Relaxed structures: Au3Ag2In2

Films of Au3Ag2In2 with (001) faces were cut to different thicknesses. Each has the bulk's composition, and bare surfaces. Indices refer to the conventional cell of the ordered crystal (P-1). The in-plane lattice was held at the bulk's, and all atoms relaxed.

Au3Ag2In2 (started in P-1), relaxed in PBEsol (VASP) (doubtful: it relaxed to a cell whose proportions differ from the given one's by over 8%):
{"group": "C2/m", "cell": {"a": 9.236, "b": 4.156, "c": 6.652, "beta": 97.81}, "sites": [["Ag", "4i", 0.1421, 0, 0.4291], ["Au", "2a", 0, 0, 0], ["Au", "4i", 0.2156, 0.5, 0.1523], ["In", "4i", 0.0756, 0.5, 0.7275]]}

The (001) surface of Au3Ag2In2 (P-1), 6.6 Å film, relaxed in r2SCAN (VASP):
7
Lattice="5.0977 -0.0245 0 -1.715 3.8492 0 0 0 18.6573" pbc="T T F"
Ag 1.725 0.769 6.684
In 4.239 1.897 7.406
Au 1.739 3.084 8.298
Au 0.815 0.357 9.329
Au 3.273 1.454 10.359
In 0.773 2.642 11.251
Ag 3.288 3.769 11.973

The (001) surface of Au3Ag2In2 (P-1), 6.6 Å film, relaxed in PBEsol (VASP):
7
Lattice="5.0618 -0.0123 0 -1.694 3.7958 0 0 0 18.6573" pbc="T T F"
Ag 1.705 0.754 6.72
In 4.202 1.872 7.404
Au 1.716 3.036 8.341
Au 0.81 0.354 9.329
Au 3.272 1.456 10.316
In 0.786 2.62 11.253
Ag 3.283 3.738 11.938

The (001) surface of Au3Ag2In2 (P-1), 13.2 Å film, relaxed in r2SCAN (VASP):
14
Lattice="5.0977 -0.0245 0 -1.715 3.8492 0 0 0 25.247" pbc="T T F"
Ag 1.67 0.745 6.717
In -0.825 1.939 7.336
Au 1.83 3.125 8.134
Au 0.817 0.375 9.438
Au 3.369 1.519 10.231
In 0.85 2.693 11.06
Ag 3.325 3.789 12.235
Ag 2.502 1.107 13.012
In -0.12 2.226 14.187
Au 2.459 3.376 15.016
Au 1.628 0.695 15.809
Au 3.998 1.77 17.113
In 1.555 2.98 17.911
Ag 0.774 0.326 18.53

The (001) surface of Au3Ag2In2 (P-1), 13.2 Å film, relaxed in PBEsol (VASP):
14
Lattice="5.0618 -0.0123 0 -1.694 3.7958 0 0 0 25.247" pbc="T T F"
Ag 1.633 0.725 6.784
In 4.204 1.878 7.379
Au 1.774 3.063 8.245
Au 0.819 0.358 9.464
Au 3.362 1.499 10.253
In 0.86 2.653 11.104
Ag 3.315 3.75 12.227
Ag 2.483 1.096 13.02
In -0.124 2.205 14.143
Au 2.436 3.346 14.994
Au 1.611 0.704 15.783
Au 4.024 1.782 17.002
In 1.594 2.968 17.868
Ag 0.797 0.338 18.463

The (001) surface of Au3Ag2In2 (P-1), 19.8 Å film, relaxed in r2SCAN (VASP):
21
Lattice="5.0977 -0.0245 0 -1.715 3.8492 0 0 0 31.8366" pbc="T T F"
Ag 1.669 0.691 6.673
In 4.256 1.857 7.272
Au 1.814 3.068 8.099
Au 0.789 0.314 9.368
Au 3.334 1.463 10.213
In 0.83 2.645 11.015
Ag 3.312 3.77 12.155
Ag 2.47 1.084 13.026
In -0.098 2.247 14.118
Au 2.462 3.392 14.888
Au 1.63 0.714 15.918
Au 4.181 1.86 16.949
In 1.643 3.03 17.719
Ag 0.789 0.343 18.811
Ag 3.33 1.482 19.681
In 0.715 2.632 20.822
Au 3.308 3.789 21.624
Au 2.47 1.113 22.469
Au -0.269 2.208 23.738
In 2.387 3.395 24.564
Ag 1.59 0.736 25.163

The (001) surface of Au3Ag2In2 (P-1), 19.8 Å film, relaxed in PBEsol (VASP):
21
Lattice="5.0618 -0.0123 0 -1.694 3.7958 0 0 0 31.8366" pbc="T T F"
Ag 1.616 0.695 6.781
In 4.179 1.845 7.375
Au 1.744 3.03 8.241
Au 0.769 0.315 9.445
Au 3.3 1.453 10.263
In 0.815 2.614 11.101
Ag 3.287 3.728 12.189
Ag 2.444 1.073 13.057
In -0.109 2.211 14.121
Au 2.44 3.35 14.912
Au 1.62 0.708 15.918
Au 4.168 1.85 16.924
In 1.655 3.001 17.716
Ag 0.796 0.344 18.78
Ag 3.321 1.473 19.648
In 0.731 2.598 20.735
Au 3.308 3.747 21.574
Au 2.471 1.102 22.391
Au -0.198 2.183 23.596
In 2.429 3.355 24.462
Ag 1.624 0.722 25.055
